Relaxed structures: HfTi2SnS8

One point defect at a time was put into HfTi2SnS8: S vacancy (next to 2 Sn and 1 Ti); Hf interstitial; O interstitial. The perfect cell has 24 atoms. Its lattice was held, and the atoms relaxed.

HfTi2SnS8 (P2/m), relaxed in r2SCAN+D3(BJ) (VASP):
{"group": "P2/m", "cell": {"a": 6.155, "b": 3.527, "c": 11.585, "beta": 90.41}, "sites": [["Hf", "1h", 0.5, 0.5, 0.5], ["S", "2m", 0.3211, 0, 0.3769], ["S", "2m", 0.3232, 0, 0.8749], ["S", "2n", 0.1519, 0.5, 0.1218], ["S", "2n", 0.1589, 0.5, 0.6202], ["Sn", "1e", 0.5, 0.5, 0], ["Ti", "1a", 0, 0, 0], ["Ti", "1c", 0, 0, 0.5]]}

HfTi2SnS8 (P2/m), relaxed in rev-vdW-DF2 (VASP):
{"group": "P2/m", "cell": {"a": 6.173, "b": 3.527, "c": 11.416, "beta": 90.28}, "sites": [["Hf", "1h", 0.5, 0.5, 0.5], ["S", "2m", 0.3195, 0, 0.8713], ["S", "2m", 0.3208, 0, 0.3739], ["S", "2n", 0.1497, 0.5, 0.1249], ["S", "2n", 0.1581, 0.5, 0.6228], ["Sn", "1e", 0.5, 0.5, 0], ["Ti", "1a", 0, 0, 0], ["Ti", "1c", 0, 0, 0.5]]}

A neutral S vacancy (next to 2 Sn and 1 Ti) in HfTi2SnS8 (P2/m), 24-atom cell, relaxed in r2SCAN+D3(BJ) (VASP):
23
Lattice="0 -7.0543 0 6.1545 -3.5271 -0.0226 -0.0411 3.5271 11.5849" pbc="T T T"
Sn 3.07 -8.748 0.118
Sn 3.07 -5.361 0.118
S 0.84 -5.252 1.401
S 0.84 -1.802 1.401
S 4.252 -3.527 1.477
S 1.961 0 4.337
S 5.149 -5.295 4.368
S 1.95 -3.527 4.351
S 5.149 -1.759 4.368
Ti 6.115 -3.527 5.749
Hf 3.048 -5.294 5.772
Ti -0.018 -3.527 5.781
Hf 3.048 -1.76 5.772
S 4.144 -7.054 7.196
S 0.941 -5.294 7.169
S 4.148 -3.527 7.187
S 0.941 -1.761 7.169
S 1.832 -3.527 10.144
S 2.108 0 10.125
S 5.146 -5.222 10.197
S 5.146 -1.832 10.197
Ti 0.232 0 11.392
Ti 6.062 0 11.483

A neutral S vacancy (next to 2 Sn and 1 Ti) in HfTi2SnS8 (P2/m), 24-atom cell, relaxed in rev-vdW-DF2 (VASP):
23
Lattice="0 -7.0543 0 6.1732 -3.5271 -0.015 -0.0274 3.5271 11.4159" pbc="T T T"
Sn 3.079 -8.753 0.151
Sn 3.079 -5.356 0.151
S 0.807 -5.251 1.414
S 0.807 -1.803 1.414
S 4.31 -3.527 1.51
S 1.977 0 4.239
S 5.176 -5.293 4.284
S 1.956 -3.527 4.256
S 5.176 -1.761 4.284
Hf 3.062 -5.299 5.69
Ti 0.004 -3.527 5.706
Ti 6.121 -3.527 5.668
Hf 3.062 -1.755 5.69
S 4.161 -7.054 7.13
S 0.95 -5.291 7.098
S 4.174 -3.527 7.119
S 0.95 -1.763 7.098
S 2.125 0 9.947
S 5.187 -5.224 10.013
S 1.849 -3.527 9.963
S 5.187 -1.83 10.013
Ti 0.252 0 11.218
Ti 6.097 -7.054 11.291

A neutral Hf interstitial in HfTi2SnS8 (P2/m), 24-atom cell, relaxed in r2SCAN+D3(BJ) (VASP):
25
Lattice="0 -7.0543 0 6.1545 -3.5271 -0.0226 -0.0411 3.5271 11.5849" pbc="T T T"
Ti 0.011 -7.022 0.011
Ti 0.011 -3.559 0.011
S 0.943 -5.291 1.445
S 0.971 -1.764 1.429
S 4.246 -7.013 1.506
S 4.246 -3.568 1.506
Hf 3.108 -1.764 2.689
S 2.026 -3.489 4.349
S 2.026 -0.038 4.349
S 5.157 -5.291 4.367
S 5.099 -1.764 4.376
Ti 6.121 -7 5.783
Hf 3.108 -5.291 5.833
Ti 6.121 -3.581 5.783
Hf 3.067 -1.764 5.989
S 0.962 -5.291 7.123
S 0.933 -1.764 7.241
S 4.17 -7.024 7.286
S 4.17 -3.557 7.286
S 5.236 -5.291 10.143
S 1.803 -3.487 10.05
S 1.803 -0.041 10.05
S 5.133 -1.764 10.285
Sn 3.012 -5.291 11.199
Sn 2.931 -1.764 11.542

A neutral Hf interstitial in HfTi2SnS8 (P2/m), 24-atom cell, relaxed in rev-vdW-DF2 (VASP):
25
Lattice="0 -7.0543 0 6.1732 -3.5271 -0.015 -0.0274 3.5271 11.4159" pbc="T T T"
S 0.92 -5.291 1.445
S 0.966 -1.764 1.414
S 4.289 -7.003 1.509
S 4.289 -3.579 1.509
Hf 3.12 -1.764 2.647
S 5.177 -5.291 4.3
S 2.023 -3.5 4.287
S 5.13 -1.764 4.321
S 2.023 -0.027 4.287
Ti 6.137 -7 5.733
Ti 6.137 -3.581 5.733
Hf 3.119 -5.291 5.778
Hf 3.079 -1.764 5.923
S 0.962 -5.291 7.078
S 4.189 -7.027 7.242
S 4.189 -3.554 7.242
S 0.933 -1.764 7.184
S 1.804 -3.483 9.837
S 1.804 -0.044 9.837
S 5.302 -5.291 9.941
S 5.182 -1.764 10.088
Sn 3.049 -5.291 10.995
Ti -0.008 -3.497 11.397
Sn 2.948 -1.764 11.365
Ti -0.008 -0.03 11.397

A neutral O interstitial in HfTi2SnS8 (P2/m), 24-atom cell, relaxed in r2SCAN+D3(BJ) (VASP):
25
Lattice="0 -7.0543 0 6.1545 -3.5271 -0.0226 -0.0411 3.5271 11.5849" pbc="T T T"
Sn 3.154 -8.677 0.006
Ti 0.027 -3.429 0.009
Ti 0.021 -0.014 0.014
Sn 3.082 -5.153 0.109
S 0.985 -1.641 1.425
S 4.212 -6.929 1.489
S 0.949 -5.151 1.505
S 4.229 -3.385 1.474
S 1.687 -4.012 3.71
S 5.237 -5.221 4.373
S 5.057 -1.803 4.487
S 2.029 -0.119 4.48
O 2.151 -3.231 5.242
Hf 3.044 -5.155 5.631
Ti 0.134 -3.528 5.612
Ti 0.044 -0.016 5.938
Hf 3.197 -1.589 6.126
S 4.297 -6.814 7.21
S 1.012 -5.221 7.156
S 4.226 -3.552 7.315
S 0.945 -1.701 7.314
S 5.267 -5.169 10.203
S 1.997 -3.375 10.199
S 5.2 -1.651 10.191
S 2.009 0.121 10.187

A neutral O interstitial in HfTi2SnS8 (P2/m), 24-atom cell, relaxed in rev-vdW-DF2 (VASP):
25
Lattice="0 -7.0543 0 6.1732 -3.5271 -0.015 -0.0274 3.5271 11.4159" pbc="T T T"
Sn 3.183 -8.659 0.013
Sn 3.114 -5.129 0.139
S 0.977 -1.63 1.435
S 4.266 -6.914 1.528
S 4.302 -3.365 1.516
S 0.954 -5.086 1.563
S 1.638 -4.117 3.444
S 5.258 -5.232 4.289
S 5.082 -1.81 4.397
S 2.028 -0.132 4.381
O 2.151 -3.257 5.269
Hf 3.036 -5.144 5.525
Ti 0.174 -3.536 5.501
Ti 0.045 -0.028 5.868
Hf 3.196 -1.62 6.027
S 4.314 -6.816 7.126
S 1.004 -5.245 7.093
S 4.259 -3.571 7.258
S 0.933 -1.69 7.258
S 1.991 -3.343 10.05
S 5.245 -1.642 9.974
S 2.019 0.129 10.017
S 5.351 -5.161 10.06
Ti 6.142 -0.055 11.392
Ti -0.012 0.167 11.404
